Relaxed structures: YScIn2N4

A uniaxial stress strained YScIn2N4 along [11-20]. Positive strain is tensile. The atoms and the rest of the lattice relaxed, so that the only stress is the imposed one.

YScIn2N4 (R-3m), -1.5% uniaxial strain along [11-20], relaxed in r2SCAN:
{"group": "C2/m", "cell": {"a": 5.811, "b": 3.289, "c": 10.788, "beta": 99.93}, "sites": [["In", "4i", 0.2489, 0.5, 0.2431], ["N", "4i", 0.1256, 0, 0.3695], ["N", "4i", 0.1282, 0.5, 0.8842], ["Sc", "2a", 0, 0, 0], ["Y", "2d", 0, 0.5, 0.5]]}

YScIn2N4 (R-3m), -1.5% uniaxial strain along [11-20], relaxed in PBEsol:
{"group": "C2/m", "cell": {"a": 5.793, "b": 3.279, "c": 10.707, "beta": 100.01}, "sites": [["In", "4i", 0.2489, 0.5, 0.2432], ["N", "4i", 0.1258, 0, 0.3704], ["N", "4i", 0.1285, 0.5, 0.8851], ["Sc", "2a", 0, 0, 0], ["Y", "2d", 0, 0.5, 0.5]]}

YScIn2N4 (R-3m), -3% uniaxial strain along [11-20], relaxed in r2SCAN:
{"group": "C2/m", "cell": {"a": 5.839, "b": 3.239, "c": 10.814, "beta": 99.6}, "sites": [["In", "4i", 0.2499, 0, 0.7569], ["N", "4i", 0.1279, 0, 0.3695], ["N", "4i", 0.1283, 0.5, 0.8842], ["Sc", "2a", 0, 0, 0], ["Y", "2d", 0, 0.5, 0.5]]}

YScIn2N4 (R-3m), -3% uniaxial strain along [11-20], relaxed in PBEsol:
{"group": "C2/m", "cell": {"a": 5.819, "b": 3.229, "c": 10.737, "beta": 99.72}, "sites": [["In", "4i", 0.2499, 0, 0.7568], ["N", "4i", 0.128, 0, 0.3703], ["N", "4i", 0.1286, 0.5, 0.8851], ["Sc", "2a", 0, 0, 0], ["Y", "2d", 0, 0.5, 0.5]]}

YScIn2N4 (R-3m), -4.5% uniaxial strain along [11-20], relaxed in r2SCAN:
{"group": "C2/m", "cell": {"a": 5.866, "b": 3.189, "c": 10.846, "beta": 99.34}, "sites": [["In", "4i", 0.2487, 0, 0.7569], ["N", "4i", 0.1282, 0.5, 0.8842], ["N", "4i", 0.1302, 0, 0.3695], ["Sc", "2a", 0, 0, 0], ["Y", "2d", 0, 0.5, 0.5]]}

YScIn2N4 (R-3m), -4.5% uniaxial strain along [11-20], relaxed in PBEsol:
{"group": "C2/m", "cell": {"a": 5.846, "b": 3.179, "c": 10.774, "beta": 99.5}, "sites": [["In", "4i", 0.2486, 0, 0.7569], ["N", "4i", 0.1285, 0.5, 0.885], ["N", "4i", 0.1301, 0, 0.3703], ["Sc", "2a", 0, 0, 0], ["Y", "2d", 0, 0.5, 0.5]]}

YScIn2N4 (R-3m), -4.5% uniaxial strain along [11-20], other dimensions held, relaxed in r2SCAN:
{"group": "C2/m", "cell": {"a": 5.784, "b": 3.189, "c": 10.767, "beta": 100.32}, "sites": [["In", "4i", 0.2498, 0, 0.7571], ["N", "4i", 0.1269, 0, 0.3691], ["N", "4i", 0.1273, 0.5, 0.8842], ["Sc", "2a", 0, 0, 0], ["Y", "2d", 0, 0.5, 0.5]]}

YScIn2N4 (R-3m), -4.5% uniaxial strain along [11-20], other dimensions held, relaxed in PBEsol:
{"group": "C2/m", "cell": {"a": 5.766, "b": 3.179, "c": 10.684, "beta": 100.36}, "sites": [["In", "4i", 0.2498, 0, 0.7571], ["N", "4i", 0.1271, 0, 0.3698], ["N", "4i", 0.1276, 0.5, 0.8851], ["Sc", "2a", 0, 0, 0], ["Y", "2d", 0, 0.5, 0.5]]}
